Computed properties of In5Ga3N8 (Cmm2)

The starting structure is that of Ga3AlN4 (P-43m), with Al replaced by In and half of the Ga replaced by In in one ordered arrangement.

Method
Structure relaxed by PBEsol in the program VASP. Also run on that structure: the hybrid HSE06@PBE (GPAW). Relaxed separately: the machine-learned potential PET-MAD-S 1.6.

Computing times, on virtual CPUs of a shared server
Method | k-points | One run
PBEsol (VASP) | 5×5×3 | not given
HSE06@PBE (GPAW) | 3×3×2 | 3.5 min on 6 CPUs
PET-MAD-S 1.6 | n/a | under 1 s on 1 CPU
One run is the wall time to compute the 16-atom cell from scratch, at fixed geometry with those k-points, plus any analysis of its bands, orbitals and charges, which differs between methods.

Structure
{"space_group": "Cmm2 (No. 35)", "abc_angstrom": [6.777, 6.78, 9.636], "angles": [90, 90, 90], "sites": [["N", "4d", 0.2494, 0, 0.6218], ["N", "4e", 0, 0.2673, 0.8937], ["N", "4d", 0.2655, 0, 0.1352], ["N", "4e", 0, 0.2477, 0.3493], ["Ga", "2b", 0, 0.5, 0.0144], ["Ga", "4c", 0.25, 0.25, 0.2424], ["In", "2a", 0, 0, 0.0136], ["In", "4c", 0.25, 0.25, 0.7575], ["In", "2a", 0, 0, 0.4867], ["In", "2b", 0, 0.5, 0.4853]]}

In has 4 N at 2.13 to 2.16 Å; Ga has 4 N at 1.96 to 1.99 Å.

Properties
Property | PBEsol | HSE06@PBE | PET-MAD-S 1.6
Band gap (eV) | 0.09 | 1.07 | n/a
Formation energy (eV/atom) | −0.206 | n/a | −0.282
Volume per atom (Å³) | 13.84 | n/a | 13.89
Bulk modulus (GPa) | n/a | n/a | 155

The PBEsol gap is so narrow that the bands may be crossed or inverted.

Stability
At 0 K, PET-MAD-S 1.6 finds no imaginary vibration in a supercell of 64 atoms.